Relaxed structures: WTi2SnS8

In WTi2SnS8, every Ti atom was replaced by Zr, Nb or Hf. Each began in the structure of WTi2SnS8, and the atoms and the lattice relaxed within its symmetry.

WNb2SnS8 (C2/m), held on the lattice of WTi2SnS8, relaxed in PBE (VASP):
{"group": "C2/m", "cell": {"a": 11.744, "b": 6.926, "c": 7.459, "beta": 122.11}, "sites": [["Nb", "4f", 0.25, 0.25, 0.5], ["S", "4i", 0.2364, 0, 0.7238], ["S", "4i", 0.2455, 0.5, 0.7364], ["S", "8j", 0.0013, 0.2535, 0.2709], ["Sn", "2b", 0, 0.5, 0], ["W", "2d", 0, 0.5, 0.5]]}
